Relaxed structures: Zr2TiNi9

One point defect at a time was put into Zr2TiNi9: Zr-on-Ni antisite (site 3 of 4); Zr vacancy. The perfect cell has 48 atoms. Its lattice was held, and the atoms relaxed.

Zr2TiNi9 (P4/mmm), relaxed in r2SCAN:
{"group": "P4/mmm", "cell": {"a": 3.676, "c": 10.97}, "sites": [["Ni", "1c", 0.5, 0.5, 0], ["Ni", "2e", 0, 0.5, 0.5], ["Ni", "2h", 0.5, 0.5, 0.3288], ["Ni", "4i", 0, 0.5, 0.157], ["Ti", "1a", 0, 0, 0], ["Zr", "2g", 0, 0, 0.3288]]}

Zr2TiNi9 (P4/mmm), relaxed in PBEsol:
{"group": "P4/mmm", "cell": {"a": 3.659, "c": 10.919}, "sites": [["Ni", "1c", 0.5, 0.5, 0], ["Ni", "2e", 0, 0.5, 0.5], ["Ni", "2h", 0.5, 0.5, 0.3291], ["Ni", "4i", 0, 0.5, 0.1574], ["Ti", "1a", 0, 0, 0], ["Zr", "2g", 0, 0, 0.3289]]}

Zr2TiNi9 (P4/mmm), relaxed in r2SCAN+rVV10:
{"group": "P4/mmm", "cell": {"a": 3.664, "c": 10.937}, "sites": [["Ni", "1c", 0.5, 0.5, 0], ["Ni", "2e", 0, 0.5, 0.5], ["Ni", "2h", 0.5, 0.5, 0.3289], ["Ni", "4i", 0, 0.5, 0.1571], ["Ti", "1a", 0, 0, 0], ["Zr", "2g", 0, 0, 0.3288]]}

A neutral Zr-on-Ni antisite (site 3 of 4) in Zr2TiNi9 (P4/mmm), 48-atom cell, relaxed in r2SCAN:
{"group": "I4mm", "cell": {"a": 7.353, "c": 21.94}, "sites": [["Ni", "2a", 0, 0, 0.0868], ["Ni", "2a", 0, 0, 0.2504], ["Ni", "2a", 0, 0, 0.5838], ["Ni", "2a", 0, 0, 0.749], ["Ni", "2a", 0, 0, 0.9141], ["Ni", "4b", 0, 0.5, 0.0897], ["Ni", "4b", 0, 0.5, 0.2478], ["Ni", "4b", 0, 0.5, 0.4132], ["Ni", "8d", 0, 0.2454, 0.0018], ["Ni", "8d", 0, 0.2483, 0.1715], ["Ni", "8d", 0, 0.2484, 0.6717], ["Ni", "8d", 0, 0.2494, 0.8257], ["Ni", "8d", 0, 0.2573, 0.3275], ["Ni", "8d", 0, 0.2725, 0.5009], ["Ti", "8c", 0.2473, 0.2473, 0.2497], ["Zr", "2a", 0, 0, 0.4233], ["Zr", "8c", 0.2391, 0.2391, 0.9133], ["Zr", "8c", 0.2485, 0.2485, 0.5858]]}

A neutral Zr-on-Ni antisite (site 3 of 4) in Zr2TiNi9 (P4/mmm), 48-atom cell, relaxed in PBEsol:
{"group": "I4mm", "cell": {"a": 7.317, "c": 21.839}, "sites": [["Ni", "2a", 0, 0, 0.0867], ["Ni", "2a", 0, 0, 0.2508], ["Ni", "2a", 0, 0, 0.5835], ["Ni", "2a", 0, 0, 0.749], ["Ni", "2a", 0, 0, 0.9141], ["Ni", "4b", 0, 0.5, 0.0893], ["Ni", "4b", 0, 0.5, 0.2476], ["Ni", "4b", 0, 0.5, 0.4137], ["Ni", "8d", 0, 0.2457, 0.0019], ["Ni", "8d", 0, 0.2482, 0.1713], ["Ni", "8d", 0, 0.2483, 0.6714], ["Ni", "8d", 0, 0.2492, 0.826], ["Ni", "8d", 0, 0.2589, 0.3275], ["Ni", "8d", 0, 0.2699, 0.5012], ["Ti", "8c", 0.2477, 0.2477, 0.2498], ["Zr", "2a", 0, 0, 0.4203], ["Zr", "8c", 0.2399, 0.2399, 0.9139], ["Zr", "8c", 0.2486, 0.2486, 0.5857]]}

A neutral Zr-on-Ni antisite (site 3 of 4) in Zr2TiNi9 (P4/mmm), 48-atom cell, relaxed in r2SCAN+rVV10:
{"group": "I4mm", "cell": {"a": 7.328, "c": 21.874}, "sites": [["Ni", "2a", 0, 0, 0.0868], ["Ni", "2a", 0, 0, 0.2505], ["Ni", "2a", 0, 0, 0.5837], ["Ni", "2a", 0, 0, 0.749], ["Ni", "2a", 0, 0, 0.914], ["Ni", "4b", 0, 0.5, 0.0896], ["Ni", "4b", 0, 0.5, 0.2478], ["Ni", "4b", 0, 0.5, 0.4133], ["Ni", "8d", 0, 0.2454, 0.0017], ["Ni", "8d", 0, 0.2483, 0.1715], ["Ni", "8d", 0, 0.2483, 0.6716], ["Ni", "8d", 0, 0.2494, 0.8258], ["Ni", "8d", 0, 0.2576, 0.3274], ["Ni", "8d", 0, 0.272, 0.501], ["Ti", "8c", 0.2475, 0.2475, 0.2497], ["Zr", "2a", 0, 0, 0.4227], ["Zr", "8c", 0.2394, 0.2394, 0.9134], ["Zr", "8c", 0.2485, 0.2485, 0.5858]]}

A neutral Zr vacancy in Zr2TiNi9 (P4/mmm), 48-atom cell, relaxed in r2SCAN:
{"group": "I4mm", "cell": {"a": 7.353, "c": 21.94}, "sites": [["Ni", "8c", 0.2402, 0.2402, 0.1645], ["Ni", "8c", 0.2495, 0.2495, 0.0004], ["Ni", "8c", 0.25, 0.25, 0.8355], ["Ni", "8d", 0, 0.242, 0.2475], ["Ni", "8d", 0, 0.2436, 0.0805], ["Ni", "8d", 0, 0.2487, 0.7495], ["Ni", "8d", 0, 0.249, 0.5788], ["Ni", "8d", 0, 0.2521, 0.9214], ["Ni", "8d", 0, 0.2521, 0.4218], ["Ti", "2a", 0, 0, 0.0001], ["Ti", "2a", 0, 0, 0.4998], ["Ti", "4b", 0, 0.5, 0.0037], ["Zr", "2a", 0, 0, 0.3357], ["Zr", "2a", 0, 0, 0.6644], ["Zr", "2a", 0, 0, 0.8359], ["Zr", "4b", 0, 0.5, 0.1646], ["Zr", "4b", 0, 0.5, 0.3319]]}

A neutral Zr vacancy in Zr2TiNi9 (P4/mmm), 48-atom cell, relaxed in PBEsol:
{"group": "I4mm", "cell": {"a": 7.317, "c": 21.839}, "sites": [["Ni", "8c", 0.2405, 0.2405, 0.1646], ["Ni", "8c", 0.2496, 0.2496, 0.0004], ["Ni", "8c", 0.25, 0.25, 0.8354], ["Ni", "8d", 0, 0.2424, 0.2476], ["Ni", "8d", 0, 0.2438, 0.0806], ["Ni", "8d", 0, 0.2487, 0.7495], ["Ni", "8d", 0, 0.249, 0.579], ["Ni", "8d", 0, 0.252, 0.4215], ["Ni", "8d", 0, 0.252, 0.9212], ["Ti", "2a", 0, 0, 0.0002], ["Ti", "2a", 0, 0, 0.4998], ["Ti", "4b", 0, 0.5, 0.0036], ["Zr", "2a", 0, 0, 0.3355], ["Zr", "2a", 0, 0, 0.6645], ["Zr", "2a", 0, 0, 0.8358], ["Zr", "4b", 0, 0.5, 0.1647], ["Zr", "4b", 0, 0.5, 0.3319]]}

A neutral Zr vacancy in Zr2TiNi9 (P4/mmm), 48-atom cell, relaxed in r2SCAN+rVV10:
{"group": "I4mm", "cell": {"a": 7.328, "c": 21.874}, "sites": [["Ni", "8c", 0.2398, 0.2398, 0.1645], ["Ni", "8c", 0.2495, 0.2495, 0.0004], ["Ni", "8c", 0.25, 0.25, 0.8355], ["Ni", "8d", 0, 0.2417, 0.2475], ["Ni", "8d", 0, 0.2433, 0.0806], ["Ni", "8d", 0, 0.2487, 0.7494], ["Ni", "8d", 0, 0.249, 0.5789], ["Ni", "8d", 0, 0.2521, 0.9214], ["Ni", "8d", 0, 0.2521, 0.4217], ["Ti", "2a", 0, 0, 0.0001], ["Ti", "2a", 0, 0, 0.4998], ["Ti", "4b", 0, 0.5, 0.0037], ["Zr", "2a", 0, 0, 0.3357], ["Zr", "2a", 0, 0, 0.6644], ["Zr", "2a", 0, 0, 0.8358], ["Zr", "4b", 0, 0.5, 0.1646], ["Zr", "4b", 0, 0.5, 0.3319]]}
